Relaxed structures: Bi3SbTe6

Biaxial strain was applied to a sheet of Bi3SbTe6 in its plane. Positive strain is tensile. Only the atoms relaxed in the strained cells.

A sheet of Bi3SbTe6, relaxed in MS2 (VASP):
10
Lattice="7.4922 0 0 0 4.3161 0 0 0 20.5287" pbc="T T F"
Te 4.974 0 6.522
Te 1.265 2.158 6.544
Bi 6.246 2.158 8.224
Bi 2.494 0 8.308
Te 7.466 0 10.3
Te 3.775 2.158 10.329
Sb 4.979 0 12.311
Bi 1.258 2.158 12.286
Te 2.576 0 14.002
Te 6.173 2.158 13.97

A sheet of Bi3SbTe6, relaxed in LDA (SIESTA):
10
Lattice="7.4611 0 0 0 4.3023 0 0 0 20.5287" pbc="T T F"
Te 4.959 0 6.511
Te 1.259 2.151 6.527
Bi 6.222 2.151 8.236
Bi 2.489 0 8.295
Te 7.438 0 10.298
Te 3.754 2.151 10.318
Sb 4.962 0 12.301
Bi 1.247 2.151 12.297
Te 2.552 0 14.021
Te 6.155 2.151 13.991

A sheet of Bi3SbTe6, +0.8% biaxial strain in its plane, relaxed in r2SCAN (VASP):
10
Lattice="7.6487 0 0 0 4.4091 0 0 0 20.5287" pbc="T T F"
Te 5.091 0 6.534
Te 1.286 2.205 6.551
Bi 6.383 2.205 8.207
Bi 2.547 0 8.294
Te 7.639 0 10.298
Te 3.838 2.205 10.322
Sb 5.073 0 12.341
Bi 1.286 2.205 12.285
Te 2.622 0 13.993
Te 6.303 2.205 13.97

A sheet of Bi3SbTe6, +0.8% biaxial strain in its plane, relaxed in PBEsol (VASP):
10
Lattice="7.5482 0 0 0 4.3504 0 0 0 20.5287" pbc="T T F"
Te 5.018 0 6.554
Te 1.27 2.175 6.567
Bi 2.516 0 8.309
Bi 6.295 2.175 8.252
Te 7.527 0 10.302
Te 3.796 2.175 10.321
Sb 5.018 0 12.282
Bi 1.265 2.175 12.286
Te 6.216 2.175 13.943
Te 2.595 0 13.979

A sheet of Bi3SbTe6, +0.8% biaxial strain in its plane, relaxed in MS2 (VASP):
10
Lattice="7.5529 0 0 0 4.3505 0 0 0 20.5287" pbc="T T F"
Te 5.016 0 6.555
Te 1.271 2.175 6.575
Bi 6.296 2.175 8.24
Bi 2.513 0 8.321
Te 7.53 0 10.301
Te 3.802 2.175 10.326
Sb 5.02 0 12.293
Bi 1.271 2.175 12.273
Te 6.221 2.175 13.938
Te 2.602 0 13.971

A sheet of Bi3SbTe6, +0.8% biaxial strain in its plane, relaxed in LDA (SIESTA):
10
Lattice="7.5205 0 0 0 4.3373 0 0 0 20.5287" pbc="T T F"
Te 5 0 6.543
Te 1.267 2.169 6.557
Bi 2.508 0 8.308
Bi 6.271 2.169 8.253
Te 7.5 0 10.299
Te 3.781 2.169 10.317
Sb 5.001 0 12.283
Bi 1.258 2.169 12.284
Te 2.576 0 13.99
Te 6.201 2.169 13.959

A sheet of Bi3SbTe6, +1.6% biaxial strain in its plane, relaxed in r2SCAN (VASP):
10
Lattice="7.7094 0 0 0 4.4441 0 0 0 20.5287" pbc="T T F"
Te 5.134 0 6.564
Te 1.293 2.222 6.579
Bi 6.436 2.222 8.219
Bi 2.564 0 8.309
Te 7.707 0 10.299
Te 3.862 2.222 10.32
Sb 5.11 0 12.331
Bi 1.299 2.222 12.269
Te 6.349 2.222 13.94
Te 2.647 0 13.966

A sheet of Bi3SbTe6, +1.6% biaxial strain in its plane, relaxed in PBEsol (VASP):
10
Lattice="7.6081 0 0 0 4.3849 0 0 0 20.5287" pbc="T T F"
Te 5.059 0 6.587
Te 1.281 2.192 6.6
Bi 2.537 0 8.326
Bi 6.348 2.192 8.266
Te 7.589 0 10.302
Te 3.824 2.192 10.321
Sb 5.055 0 12.267
Bi 1.274 2.192 12.269
Te 2.616 0 13.946
Te 6.262 2.192 13.911

A sheet of Bi3SbTe6, +1.6% biaxial strain in its plane, relaxed in MS2 (VASP):
10
Lattice="7.6129 0 0 0 4.385 0 0 0 20.5287" pbc="T T F"
Te 5.061 0 6.59
Te 1.282 2.192 6.606
Bi 2.537 0 8.335
Bi 6.352 2.192 8.259
Te 7.593 0 10.303
Te 3.827 2.192 10.324
Sb 5.055 0 12.275
Bi 1.277 2.192 12.259
Te 2.623 0 13.939
Te 6.264 2.192 13.905

A sheet of Bi3SbTe6, +1.6% biaxial strain in its plane, relaxed in LDA (SIESTA):
10
Lattice="7.5802 0 0 0 4.3718 0 0 0 20.5287" pbc="T T F"
Te 5.042 0 6.577
Te 1.275 2.186 6.588
Bi 2.528 0 8.322
Bi 6.322 2.186 8.271
Te 7.562 0 10.3
Te 3.809 2.186 10.315
Sb 5.04 0 12.265
Bi 1.267 2.186 12.271
Te 6.248 2.186 13.927
Te 2.598 0 13.959

A sheet of Bi3SbTe6, +3.2% biaxial strain in its plane, relaxed in r2SCAN (VASP):
10
Lattice="7.8308 0 0 0 4.5141 0 0 0 20.5287" pbc="T T F"
Te 5.227 0 6.627
Te 1.304 2.257 6.633
Bi 6.545 2.257 8.239
Bi 2.596 0 8.34
Te 0.021 0 10.301
Te 3.903 2.257 10.314
Bi 1.329 2.257 12.235
Sb 5.179 0 12.313
Te 2.7 0 13.912
Te 6.435 2.257 13.88

A sheet of Bi3SbTe6, +3.2% biaxial strain in its plane, relaxed in PBEsol (VASP):
10
Lattice="7.7279 0 0 0 4.454 0 0 0 20.5287" pbc="T T F"
Te 5.143 0 6.653
Te 1.296 2.227 6.66
Bi 6.45 2.227 8.297
Bi 2.575 0 8.355
Te 7.717 0 10.305
Te 3.876 2.227 10.317
Sb 5.132 0 12.234
Bi 1.297 2.227 12.242
Te 6.355 2.227 13.847
Te 2.663 0 13.885

A sheet of Bi3SbTe6, +3.2% biaxial strain in its plane, relaxed in MS2 (VASP):
10
Lattice="7.7328 0 0 0 4.454 0 0 0 20.5287" pbc="T T F"
Te 5.147 0 6.656
Te 1.293 2.227 6.664
Bi 6.453 2.227 8.292
Bi 2.572 0 8.36
Te 7.725 0 10.306
Te 3.876 2.227 10.32
Sb 5.132 0 12.246
Bi 1.304 2.227 12.23
Te 6.355 2.227 13.842
Te 2.673 0 13.88

A sheet of Bi3SbTe6, +3.2% biaxial strain in its plane, relaxed in LDA (SIESTA):
10
Lattice="7.6996 0 0 0 4.4406 0 0 0 20.5287" pbc="T T F"
Te 5.125 0 6.642
Te 1.291 2.22 6.649
Bi 2.566 0 8.348
Bi 6.423 2.22 8.304
Te 7.688 0 10.302
Te 3.862 2.22 10.311
Sb 5.118 0 12.231
Bi 1.289 2.22 12.245
Te 2.645 0 13.898
Te 6.341 2.22 13.863
